Relaxed structures: CuInSTe

Shear strain was applied to CuInSTe between [100] and [010]. The strain is the decrease of the right angle between them, in hundredths of a radian. Indices refer to the conventional cell of the ordered crystal (I212121). Only the atoms relaxed in the strained cells.

CuInSTe (I212121), +1.2% shear strain between [100] and [010], relaxed in PBE (VASP):
{"group": "C2", "cell": {"a": 8.344, "b": 11.951, "c": 5.917, "beta": 134.47}, "sites": [["Cu", "2a", 0, 0.9007, 0], ["Cu", "2b", 0, 0.5987, 0.5], ["In", "2a", 0, 0.3832, 0], ["In", "2b", 0, 0.1152, 0.5], ["S", "4c", 0.2497, 0.5005, 0.978], ["Te", "4c", 0.2041, 0.7506, 0.454]]}

CuInSTe (I212121), +2.4% shear strain between [100] and [010], relaxed in PBE (VASP):
{"group": "C2", "cell": {"a": 8.293, "b": 11.951, "c": 5.917, "beta": 134.13}, "sites": [["Cu", "2a", 0, 0.9004, 0], ["Cu", "2b", 0, 0.5985, 0.5], ["In", "2a", 0, 0.3824, 0], ["In", "2b", 0, 0.1144, 0.5], ["S", "4c", 0.2493, 0.501, 0.9777], ["Te", "4c", 0.2042, 0.7512, 0.4539]]}

CuInSTe (I212121), +3.6% shear strain between [100] and [010], relaxed in PBE (VASP):
{"group": "C2", "cell": {"a": 8.243, "b": 11.951, "c": 5.918, "beta": 133.78}, "sites": [["Cu", "2a", 0, 0.9001, 0], ["Cu", "2b", 0, 0.5983, 0.5], ["In", "2a", 0, 0.3817, 0], ["In", "2b", 0, 0.1135, 0.5], ["S", "4c", 0.249, 0.5015, 0.9774], ["Te", "4c", 0.2043, 0.7518, 0.4539]]}
